LuInN2 (I41/amd)

This crystal was modelled from ScInN2 (I41/amd; itself made from ScN by substitution) by replacing Sc by Lu.

We optimised the atoms and lattice with plane-wave r2SCAN in VASP, keeping the symmetry. We then ran the hybrid HSE06 (VASP) on the result. For comparison we relaxed it with PBEsol (VASP).

Computing times, on virtual CPUs of a shared Intel Xeon server
Method | k-points | One run
r2SCAN (VASP) | 8×8×8 | 7.2 min on 2 CPUs
PBEsol (VASP) | 8×8×8 | 4.2 min on 1 CPU
r2SCAN+rVV10 (VASP) | 8×8×8 | 10 min on 2 CPUs
MVS (VASP) | 8×8×8 | 7.3 min on 1 CPU
DD-r2SCANH (VASP) | 5×5×5 | 50 min on 16 CPUs
HSE06 (VASP) | 5×5×5 | 38 min on 16 CPUs
One run is the wall time to compute the 8-atom cell from scratch, at fixed geometry with those k-points, plus any analysis of its bands, orbitals and charges, which differs between methods. One run of DD-r2SCANH (VASP) leaves out the run for its permittivity.

For the thermal conductivity, force constants were fitted to randomly displaced supercells, with k-meshes of their own, for the phonons' Boltzmann equation with three-phonon, four-phonon and isotope scattering. The crystal is perfect, ordered and at its 0 K volume, and conduction and scattering by electrons are left out. With r2SCAN or PBEsol, half of about 90 measured crystals came within a fifth and nine in ten within a factor of 2, not counting the softest and most anharmonic, for which no value is given. Where no program gave Born charges under r2SCAN, PBEsol's were used, which in eleven tests changed a value by up to 4%. A random alloy can conduct several times less than an ordered one, and tens of times less if its masses differ widely. A learned potential lacks long-range dipole forces, and is typically 10 to 25% from DFT.

Tetragonal, I41/amd (No. 141, origin choice 1), with a = 4.756 Å, c = 9.290 Å
N 8e (0, 0, 0.251)
Lu 4a (0, 0, 0)
In 4b (0, 0, 1/2)

Band gap (eV): r2SCAN gives 1.55, HSE06 gives 2.15, PBEsol gives 1.15
Formation energy (eV/atom): r2SCAN gives −1.007, PBEsol gives −0.882
Volume per atom (Å³): r2SCAN gives 13.13, PBEsol gives 12.94
Mean lattice thermal conductivity at 300 K (W/(m K)): r2SCAN gives 12.7

In r2SCAN the gap is direct; the valence edge is mainly N p; the conduction edge is mainly In s and N s. The machine-learned potential PET-OMAD-S+D3(BJ) disagrees on the mean lattice thermal conductivity at 300 K, giving 6.2 W/(m K).

At 0 K, r2SCAN finds no imaginary vibration at the zone centre.